Relaxed structures: Mg3SSe2

In Mg3SSe2, one S atom in 6 was replaced by Cl or Te. All runs used one cell of 36 atoms, in which the atoms and the lattice relaxed.

Mg3SSe2 (Cc), relaxed in r2SCAN (VASP):
{"group": "Cc", "cell": {"a": 7.154, "b": 12.398, "c": 7.148, "beta": 109.41}, "sites": [["Mg", "4a", 0.4817, 0.0838, 0.4864], ["Mg", "4a", 0.4962, 0.2564, 0.9869], ["Mg", "4a", 0.4994, 0.4226, 0.5001], ["S", "4a", 0.1175, 0.0814, 0.3659], ["Se", "4a", 0.117, 0.2476, 0.8666], ["Se", "4a", 0.1182, 0.4162, 0.3664]]}

Cl substituting for S in Mg3SSe2 (Cc), 1 in 6, relaxed in r2SCAN (VASP):
36
Lattice="1.2002 -6.2079 6.7574 1.1997 6.2078 6.7575 -9.5518 0.0004 6.7637" pbc="T T T"
Mg -1.168 -0.958 3.364
S -2.352 1.003 4.273
Mg -2.288 1.104 6.694
Mg -2.302 -3.173 6.786
Mg -6.043 -1.044 6.791
Mg 1.188 3.185 6.849
Se 0.058 -3.125 7.671
Cl -3.547 -1.013 7.66
Se 0.043 1.027 7.675
Se -7.129 1.052 7.676
Se -3.557 3.068 7.663
S 0.038 5.198 7.662
Mg -3.469 -5.163 10.225
Mg -7.187 -3.182 10.244
Mg 0.019 -3.188 10.231
Mg -7.078 1.045 10.244
Mg 0.121 1.052 10.24
Mg -3.585 3.023 10.227
Mg -3.569 -0.962 10.33
Se -4.744 -3.087 11.03
Se -8.326 -1.037 11.047
Se -1.141 -1.039 11.038
S -4.749 1.022 11.043
Se -1.155 3.15 11.025
Se -4.731 5.172 11.027
Se -8.312 3.139 11.053
Mg -8.347 -5.251 13.519
Mg -4.78 0.957 13.516
Mg -4.786 -3.015 13.6
Mg -8.237 -1.04 13.603
Mg -1.077 -1.047 13.615
S -5.927 -1.01 14.426
Se -2.367 1.031 14.42
Se -5.927 3.062 14.436
Mg -5.964 -0.959 16.892
S -7.119 1.008 17.813

Cl substituting for S in Mg3SSe2 (Cc), 1 in 6, relaxed in PBEsol (VASP):
36
Lattice="1.2006 -6.2054 6.7528 1.1993 6.2049 6.7526 -9.5438 0.0009 6.7577" pbc="T T T"
Mg -1.165 -0.953 3.358
S -2.35 1 4.272
Mg -2.287 1.098 6.692
Mg -2.301 -3.167 6.783
Mg -6.035 -1.043 6.788
Mg 1.186 3.187 6.847
Se 0.062 -3.124 7.668
Cl -3.543 -1.012 7.655
Se 0.046 1.027 7.674
Se -7.126 1.056 7.67
Se -3.555 3.067 7.657
S 0.038 5.198 7.657
Mg -3.462 -5.161 10.217
Mg -7.182 -3.183 10.236
Mg 0.021 -3.192 10.229
Mg -7.071 1.045 10.237
Mg 0.124 1.054 10.239
Mg -3.583 3.019 10.22
Mg -3.564 -0.961 10.313
Se -4.738 -3.086 11.018
Se -8.319 -1.037 11.039
Se -1.137 -1.04 11.028
S -4.745 1.02 11.032
Se -8.302 3.14 11.045
Se -1.153 3.153 11.014
Se -4.727 5.17 11.016
Mg -8.341 -5.25 13.507
Mg -4.776 0.953 13.499
Mg -4.782 -3.01 13.587
Mg -8.226 -1.039 13.594
Mg -1.074 -1.048 13.604
S -5.92 -1.008 14.416
Se -2.367 1.029 14.408
Se -5.921 3.056 14.424
Mg -5.957 -0.956 16.877
S -7.11 1.007 17.802

Te substituting for S in Mg3SSe2 (Cc), 1 in 6, relaxed in r2SCAN (VASP):
36
Lattice="1.2067 -6.2435 6.7939 1.2062 6.2433 6.7938 -9.607 0.0003 6.8009" pbc="T T T"
Mg -1.182 -0.963 3.392
S -2.347 1.053 4.234
Mg -2.29 1.159 6.695
Mg -2.296 -3.24 6.781
Mg -6.126 -1.046 6.808
Mg 1.199 3.208 6.872
Se 0.095 -3.161 7.668
Te -3.563 -1.019 7.728
Se -7.224 1.065 7.739
Se 0.081 1.056 7.672
Se -3.571 3.137 7.716
S 0.057 5.228 7.71
Mg 0.021 -3.177 10.231
Mg 0.121 1.026 10.24
Mg -3.498 -5.193 10.295
Mg -7.211 -3.201 10.308
Mg -7.102 1.046 10.31
Mg -3.603 3.036 10.29
Mg -3.589 -0.968 10.468
Se -1.137 3.123 11.022
Se -4.806 5.195 11.044
Se -8.372 -1.045 11.096
Se -8.367 3.157 11.099
Se -4.784 -3.133 11.171
Se -1.108 -1.048 11.155
S -4.787 1.056 11.183
Mg -8.396 -5.284 13.579
Mg -4.809 0.987 13.645
Mg -4.815 -3.058 13.727
Mg -8.294 -1.043 13.655
Mg -1.066 -1.048 13.721
S -5.977 -1.017 14.494
Se -2.373 0.999 14.512
Se -6.01 3.077 14.533
Mg -6.017 -0.969 16.961
S -7.167 1.009 17.894

Te substituting for S in Mg3SSe2 (Cc), 1 in 6, relaxed in PBEsol (VASP):
36
Lattice="1.2063 -6.2394 6.7883 1.2057 6.2391 6.7882 -9.5992 0.0004 6.7944" pbc="T T T"
Mg -1.181 -0.959 3.387
S -2.345 1.051 4.228
Mg -2.289 1.158 6.684
Mg -2.294 -3.237 6.774
Mg -6.121 -1.045 6.8
Mg 1.197 3.209 6.868
Se 0.098 -3.159 7.659
Te -3.559 -1.018 7.724
Se -7.22 1.065 7.734
Se 0.08 1.055 7.665
Se -3.569 3.133 7.71
S 0.059 5.226 7.705
Mg 0.021 -3.177 10.221
Mg 0.123 1.026 10.232
Mg -3.493 -5.189 10.288
Mg -7.207 -3.202 10.301
Mg -7.093 1.045 10.303
Mg -3.6 3.029 10.283
Mg -3.585 -0.965 10.464
Se -1.135 3.124 11.008
Se -4.801 5.191 11.03
Se -8.366 -1.045 11.084
Se -1.104 -1.048 11.148
Se -8.359 3.156 11.089
Se -4.779 -3.13 11.161
S -4.783 1.056 11.175
Mg -8.389 -5.284 13.564
Mg -8.285 -1.042 13.642
Mg -4.806 0.985 13.633
Mg -4.813 -3.054 13.717
Mg -1.062 -1.048 13.714
S -5.972 -1.015 14.48
Se -2.373 0.999 14.501
Se -6.003 3.074 14.522
Mg -6.013 -0.966 16.943
S -7.16 1.007 17.878
